Relaxed structures: HfSb2

Films of HfSb2 with (010) faces were cut to different thicknesses. Each has the bulk's composition, and bare surfaces. The in-plane lattice was held at the bulk's, and all atoms relaxed.

HfSb2 (Pnnm), relaxed in r2SCAN:
{"group": "Pnnm", "cell": {"a": 9.939, "b": 15.039, "c": 3.901}, "sites": [["Hf", "4g", 0.021, 0.2513, 0], ["Hf", "4g", 0.1672, 0.9936, 0], ["Sb", "4g", 0.0127, 0.1041, 0.5], ["Sb", "4g", 0.1184, 0.4425, 0], ["Sb", "4g", 0.1612, 0.6571, 0.5], ["Sb", "4g", 0.231, 0.3024, 0.5]]}

The (010) surface of HfSb2 (Pnnm), 3.7 Å film, relaxed in r2SCAN:
6
Lattice="3.8983 0 0 0 9.945 0 0 0 15.8576" pbc="T T F"
Sb 1.949 2.41 6.808
Sb 1.949 8.192 6.808
Hf 0 0.328 7.762
Hf 1.949 5.301 8.095
Sb 0 3.22 9.05
Sb 0 7.382 9.05

The (010) surface of HfSb2 (Pnnm), 11.2 Å film, relaxed in r2SCAN:
18
Lattice="3.8983 0 0 0 9.945 0 0 0 23.3199" pbc="T T F"
Sb 1.949 8.3 6.562
Sb 1.949 2.335 6.925
Hf 0 0.282 7.962
Hf 1.949 5.107 8.074
Sb 0 7.281 8.607
Sb 0 3.28 9.261
Sb 1.949 0.175 10.104
Sb 1.949 6.133 10.787
Hf 0 8.283 11.502
Hf 0 1.662 11.818
Sb 1.949 3.812 12.533
Sb 1.949 9.77 13.216
Sb 0 6.665 14.059
Sb 0 2.664 14.712
Hf 1.949 4.838 15.246
Hf 0 9.663 15.358
Sb 1.949 7.61 16.395
Sb 1.949 1.645 16.757

The (010) surface of HfSb2 (Pnnm), 18.7 Å film, relaxed in r2SCAN:
30
Lattice="3.8983 0 0 0 9.945 0 0 0 30.7821" pbc="T T F"
Sb 1.949 8.322 6.523
Sb 1.949 2.354 6.884
Hf 0 0.292 7.934
Hf 1.949 5.119 8.052
Sb 0 7.294 8.567
Sb 0 3.281 9.23
Sb 1.949 0.164 10.066
Sb 1.949 6.15 10.754
Hf 0 8.287 11.495
Hf 0 1.666 11.755
Sb 1.949 3.808 12.496
Sb 1.949 9.804 13.188
Sb 0 6.59 13.994
Sb 0 2.689 14.606
Hf 1.949 4.78 15.374
Hf 0 9.752 15.408
Sb 1.949 7.661 16.176
Sb 1.949 1.617 16.788
Sb 0 4.832 17.594
Sb 0 8.78 18.287
Hf 1.949 6.639 19.027
Hf 1.949 3.314 19.287
Sb 0 1.177 20.028
Sb 0 5.137 20.716
Sb 1.949 8.254 21.552
Sb 1.949 2.322 22.215
Hf 0 0.147 22.73
Hf 1.949 5.265 22.848
Sb 0 7.327 23.898
Sb 0 3.349 24.259
